Relaxed structures: Cu2Sn3

Films of Cu2Sn3 with (0001) faces were cut to different thicknesses. Each has the bulk's composition, and bare surfaces. The in-plane lattice was held at the bulk's, and all atoms relaxed.

Cu2Sn3 (R-3c), relaxed in r2SCAN (our DFT code):
{"group": "R-3c", "cell": {"a": 6.817, "c": 15.671}, "sites": [["Cu", "12c", 0, 0, 0.1704], ["Sn", "18e", 0, 0.3519, 0.25]]}

Cu2Sn3 (R-3c), relaxed in PBEsol (our DFT code):
{"group": "R-3c", "cell": {"a": 6.742, "c": 15.725}, "sites": [["Cu", "12c", 0, 0, 0.1718], ["Sn", "18e", 0, 0.3553, 0.25]]}

Cu2Sn3 (R-3c), relaxed in LDA (CP2K):
{"group": "R-3c", "cell": {"a": 6.702, "c": 15.532}, "sites": [["Cu", "12c", 0, 0, 0.1707], ["Sn", "18e", 0, 0.3531, 0.25]]}

The (0001) surface of Cu2Sn3 (R-3c), 5.2 Å film, relaxed in r2SCAN (our DFT code):
10
Lattice="6.8172 0 0 -3.4086 5.9038 0 0 0 18.0808" pbc="T T F"
Cu 0 0 7.088
Sn 0.886 2.314 7.8
Sn -1.848 3.98 7.8
Sn 0.962 5.514 7.8
Cu 3.409 1.968 8.584
Cu 0 0 9.497
Sn -0.962 2.358 10.28
Sn 1.848 3.892 10.28
Sn -0.886 5.558 10.28
Cu 3.409 1.968 10.993

The (0001) surface of Cu2Sn3 (R-3c), 5.2 Å film, relaxed in PBEsol (our DFT code):
10
Lattice="6.7422 0 0 -3.3711 5.8389 0 0 0 18.0808" pbc="T T F"
Cu 0 0 7.015
Sn 0.895 2.274 7.789
Sn -1.849 3.927 7.789
Sn 0.954 5.477 7.789
Cu 3.371 1.946 8.641
Cu 0 0 9.44
Sn -0.954 2.308 10.292
Sn 1.849 3.858 10.292
Sn -0.895 5.511 10.292
Cu 3.371 1.946 11.065

The (0001) surface of Cu2Sn3 (R-3c), 5.2 Å film, relaxed in LDA (CP2K):
10
Lattice="6.7017 0 0 -3.3509 5.8039 0 0 0 18.0808" pbc="T T F"
Cu 0 0 7.074
Sn 0.887 2.267 7.799
Sn -1.831 3.902 7.799
Sn 0.944 5.439 7.799
Cu 3.351 1.935 8.606
Cu 0 0 9.475
Sn -0.944 2.3 10.282
Sn 1.831 3.837 10.282
Sn -0.887 5.471 10.282
Cu 3.351 1.935 11.007

The (0001) surface of Cu2Sn3 (R-3c), 7.9 Å film, relaxed in r2SCAN (our DFT code):
15
Lattice="6.8172 0 0 -3.4086 5.9038 0 0 0 20.7018" pbc="T T F"
Cu 0 0 6.806
Sn 1.009 2.245 7.86
Sn -1.969 3.907 7.86
Sn 0.96 5.656 7.86
Cu 3.409 1.968 9.029
Cu 0 0 9.15
Sn -1.091 1.968 10.351
Sn 2.25 3.975 10.351
Sn -1.159 5.865 10.351
Cu 0 3.936 11.552
Cu 3.409 1.968 11.673
Sn 4.848 0.029 12.842
Sn 1.009 1.691 12.842
Sn 4.368 4.184 12.842
Cu 0 3.936 13.896

The (0001) surface of Cu2Sn3 (R-3c), 7.9 Å film, relaxed in PBEsol (our DFT code):
15
Lattice="6.7422 0 0 -3.3711 5.8389 0 0 0 20.7018" pbc="T T F"
Cu 0 0 6.751
Sn 1.015 2.229 7.785
Sn -1.948 3.845 7.785
Sn 0.933 5.603 7.785
Cu 3.371 1.946 9.03
Cu 0 0 9.09
Sn -1.06 1.946 10.351
Sn 2.215 3.948 10.351
Sn -1.156 5.784 10.351
Cu 0 3.893 11.611
Cu 3.371 1.946 11.672
Sn 4.794 0.047 12.917
Sn 1.015 1.663 12.917
Sn 4.304 4.128 12.917
Cu 0 3.893 13.951

The (0001) surface of Cu2Sn3 (R-3c), 7.9 Å film, relaxed in LDA (CP2K):
15
Lattice="6.7017 0 0 -3.3509 5.8039 0 0 0 20.7018" pbc="T T F"
Cu 0 0 6.801
Sn 1.01 2.205 7.809
Sn -1.946 3.826 7.809
Sn 0.936 5.576 7.809
Cu 3.351 1.935 9.031
Cu 0 0 9.134
Sn -1.065 1.935 10.351
Sn 2.208 3.914 10.351
Sn -1.143 5.759 10.351
Cu 0 3.869 11.568
Cu 3.351 1.935 11.671
Sn 4.755 0.043 12.893
Sn 1.01 1.664 12.893
Sn 4.287 4.097 12.893
Cu 0 3.869 13.901

The (0001) surface of Cu2Sn3 (R-3c), 10.5 Å film, relaxed in r2SCAN (our DFT code):
20
Lattice="6.8172 0 0 -3.4086 5.9038 0 0 0 23.3228" pbc="T T F"
Cu 0 0 6.868
Sn 0.961 2.284 7.755
Sn -1.911 3.929 7.755
Sn 0.95 5.594 7.755
Cu 3.409 1.968 8.925
Cu 0 0 9.25
Sn -1.027 2.15 10.235
Sn 2.06 3.939 10.235
Sn -1.033 5.718 10.235
Cu 3.409 1.968 11.45
Cu 0 3.936 11.873
Sn 4.441 0.186 13.087
Sn 1.349 1.965 13.087
Sn 4.436 3.753 13.087
Cu 0 0 14.072
Cu 0 3.936 14.398
Sn 2.459 0.31 15.568
Sn 5.32 1.974 15.568
Sn 2.447 3.62 15.568
Cu 0 0 16.455

The (0001) surface of Cu2Sn3 (R-3c), 10.5 Å film, relaxed in PBEsol (our DFT code):
20
Lattice="6.7422 0 0 -3.3711 5.8389 0 0 0 23.3228" pbc="T T F"
Cu 0 0 6.793
Sn 0.98 2.254 7.735
Sn -1.909 3.863 7.735
Sn 0.929 5.561 7.735
Cu 3.371 1.946 8.949
Cu 0 0 9.157
Sn -0.991 2.065 10.282
Sn 2.078 3.948 10.282
Sn -1.087 5.665 10.282
Cu 3.371 1.946 11.457
Cu 0 3.893 11.866
Sn 4.458 0.174 13.041
Sn 1.293 1.891 13.041
Sn 4.363 3.774 13.041
Cu 0 0 14.166
Cu 0 3.893 14.373
Sn 2.442 0.278 15.588
Sn 5.28 1.976 15.588
Sn 2.391 3.585 15.588
Cu 0 0 16.53

The (0001) surface of Cu2Sn3 (R-3c), 10.5 Å film, relaxed in LDA (CP2K):
20
Lattice="6.7017 0 0 -3.3509 5.8039 0 0 0 23.3228" pbc="T T F"
Cu 0 0 6.868
Sn 0.976 2.236 7.779
Sn -1.902 3.841 7.779
Sn 0.926 5.531 7.779
Cu 3.351 1.935 8.972
Cu 0 0 9.22
Sn -0.998 2.058 10.29
Sn 2.068 3.911 10.29
Sn -1.07 5.639 10.29
Cu 3.351 1.935 11.474
Cu 0 3.869 11.849
Sn 4.421 0.165 13.033
Sn 1.283 1.893 13.033
Sn 4.349 3.746 13.033
Cu 0 0 14.103
Cu 0 3.869 14.35
Sn 2.425 0.273 15.544
Sn 5.253 1.963 15.544
Sn 2.375 3.567 15.544
Cu 0 0 16.455
